Relaxed structures: MgAgSb

In MgAgSb, a fraction x of the Sb atoms was replaced by Bi. Every composition used one cell of 12 atoms with 4 of these sites, and the atoms and the lattice relaxed.

Mg2Ag2BiSb (P-4m2), relaxed in PBEsol (VASP):
{"group": "P-4m2", "cell": {"a": 4.622, "c": 6.575}, "sites": [["Ag", "2g", 0, 0.5, 0.2602], ["Bi", "1a", 0, 0, 0], ["Mg", "1b", 0.5, 0.5, 0], ["Mg", "1d", 0, 0, 0.5], ["Sb", "1c", 0.5, 0.5, 0.5]]}

Mg2Ag2BiSb (P-4m2), relaxed in LDA (GPAW):
{"group": "P-4m2", "cell": {"a": 4.568, "c": 6.487}, "sites": [["Ag", "2g", 0, 0.5, 0.2598], ["Bi", "1a", 0, 0, 0], ["Mg", "1b", 0.5, 0.5, 0], ["Mg", "1d", 0, 0, 0.5], ["Sb", "1c", 0.5, 0.5, 0.5]]}

MgAgBi (F-43m), relaxed in LDA (GPAW):
{"group": "F-43m", "cell": {"a": 6.549}, "sites": [["Ag", "4d", 0.25, 0.25, 0.75], ["Bi", "4a", 0, 0, 0], ["Mg", "4b", 0, 0, 0.5]]}
